Crystal record: PbZn2SeTe2 (P3m1)

PbZn2SeTe2 was modelled from PbCd2SeTe2 (P3m1; itself made from CdTe by substitution) by replacing Cd by Zn.

How was it computed?
VASP relaxed the cell in r2SCAN, with PBE PAW potentials (Zn, Se, Te, Pb_d), a 500 eV cutoff, Gaussian smearing of 0.1 eV. That geometry also served for the hybrid HSE06 (VASP). A copy was also relaxed with PBEsol (VASP) and the machine-learned potential SevenNet-0.

Computing times, on virtual CPUs of a shared AMD EPYC server
Method | k-points | One run
r2SCAN (VASP) | 11×11×3 | 4 min on 4 CPUs
PBEsol (VASP) | 11×11×3 | 2.1 min on 1 CPU
MS2 (VASP) | 11×11×3 | 6.8 min on 2 CPUs
HLE17 (VASP) | 11×11×3 | 7.7 min on 2 CPUs
HSE06 (VASP) | 6×6×2 | 8.7 min on 16 CPUs
SevenNet-0 | n/a | under 1 s on 1 CPU
One run is the wall time to compute the 6-atom cell from scratch, at fixed geometry with those k-points, plus any analysis of its bands, orbitals and charges, which differs between methods.

A machine-learned potential finds that this structure, once disturbed, distorts and gains at least 50 meV per atom. Spin-orbit coupling is left out of the properties listed below, though the crystal holds Pb and Te.

Where are the atoms?
The crystal is trigonal (P3m1). Its primitive cell in extended XYZ format, in Å:
6
Lattice="4.2444 0 0 -2.1222 3.6757 0 0 0 12.0302" pbc="T T T"
Se 0 2.45 11.556
Zn 0 0 0.173
Zn 2.122 1.225 3.746
Te 0 0 2.905
Te 2.122 1.225 6.471
Pb 0 2.45 8.232

What is known of its stability?
At 0 K, SevenNet-0 finds no imaginary vibration in a supercell of 24 atoms.

What does the calculation predict?
Property | r2SCAN | HSE06 | PBEsol | SevenNet-0
Band gap (eV) | 0.80 | 1.12 | 0.46 | n/a
Formation energy (eV/atom) | −0.481 | n/a | −0.316 | −0.458
Volume per atom (Å³) | 31.28 | n/a | 30.45 | 31.87
Bulk modulus (GPa) | n/a | n/a | n/a | 36
Harmonic-mean electron mass (m_e) | 0.447 | n/a | 0.396 | n/a
Harmonic-mean hole mass (m_e) | 0.39 | n/a | 0.36 | n/a

In r2SCAN the gap is indirect; the valence edge is mainly Te p and Se p; the conduction edge is mainly Pb p and Te p.